Relaxed structures: AuPdZn2

Films of AuPdZn2 with (110) faces were cut to different thicknesses. Each has the bulk's composition, and bare surfaces. The in-plane lattice was held at the bulk's, and all atoms relaxed.

The (110) surface of AuPdZn2 (Fm-3m), 4.4 Å film, relaxed in PBE:
8
Lattice="4.4188 0 0 0 6.2491 0 0 0 15.2094" pbc="T T F"
Zn 0 1.633 6.399
Zn 0 4.616 6.399
Au 2.209 0 6.476
Pd 2.209 3.125 6.67
Pd 0 0 8.539
Au 0 3.125 8.733
Zn 2.209 1.492 8.81
Zn 2.209 4.757 8.81

The (110) surface of AuPdZn2 (Fm-3m), 4.4 Å film, relaxed in r2SCAN:
8
Lattice="4.3668 0 0 0 6.1756 0 0 0 15.2094" pbc="T T F"
Zn 0 1.607 6.427
Zn 0 4.569 6.427
Au 2.183 0 6.496
Pd 2.183 3.088 6.667
Pd 0 0 8.542
Au 0 3.088 8.713
Zn 2.183 1.481 8.783
Zn 2.183 4.695 8.783

The (110) surface of AuPdZn2 (Fm-3m), 6.6 Å film, relaxed in PBE:
12
Lattice="4.4188 0 0 0 6.2491 0 0 0 17.4188" pbc="T T F"
Zn 0 1.575 6.422
Zn 0 4.674 6.422
Au 2.209 0 6.495
Pd 2.209 3.125 6.676
Pd 0 0 8.709
Zn 2.209 1.513 8.709
Au 0 3.125 8.709
Zn 2.209 4.736 8.709
Pd 2.209 3.125 10.743
Au 2.209 0 10.924
Zn 0 1.575 10.997
Zn 0 4.674 10.997

The (110) surface of AuPdZn2 (Fm-3m), 6.6 Å film, relaxed in r2SCAN:
12
Lattice="4.3668 0 0 0 6.1756 0 0 0 17.4188" pbc="T T F"
Au 2.183 0 6.533
Zn 0 1.555 6.454
Zn 0 4.62 6.454
Pd 2.183 3.088 6.696
Pd 0 0 8.709
Zn 2.183 1.501 8.709
Au 0 3.088 8.709
Zn 2.183 4.674 8.709
Pd 2.183 3.088 10.722
Au 2.183 0 10.886
Zn 0 1.555 10.965
Zn 0 4.62 10.965

The (110) surface of AuPdZn2 (Fm-3m), 8.8 Å film, relaxed in PBE:
16
Lattice="4.4188 0 0 0 6.2491 0 0 0 19.6281" pbc="T T F"
Au 2.209 0 6.454
Zn 0 1.564 6.462
Zn 0 4.686 6.462
Pd 2.209 3.125 6.653
Zn 2.209 1.519 8.674
Au 0 3.125 8.74
Zn 2.209 4.73 8.674
Pd 0 0 8.836
Pd 2.209 3.125 10.792
Au 2.209 0 10.888
Zn 0 1.605 10.954
Zn 0 4.644 10.954
Pd 0 0 12.975
Zn 2.209 1.561 13.166
Au 0 3.125 13.174
Zn 2.209 4.688 13.166

The (110) surface of AuPdZn2 (Fm-3m), 8.8 Å film, relaxed in r2SCAN:
16
Lattice="4.3668 0 0 0 6.1756 0 0 0 19.6281" pbc="T T F"
Au 2.183 0 6.523
Zn 0 1.548 6.509
Zn 0 4.627 6.509
Pd 2.183 3.088 6.695
Zn 2.183 1.511 8.7
Zn 2.183 4.665 8.7
Pd 0 0 8.821
Au 0 3.088 8.755
Pd 2.183 3.088 10.807
Au 2.183 0 10.873
Zn 0 1.577 10.928
Zn 0 4.599 10.928
Pd 0 0 12.933
Zn 2.183 1.539 13.12
Au 0 3.088 13.105
Zn 2.183 4.636 13.12
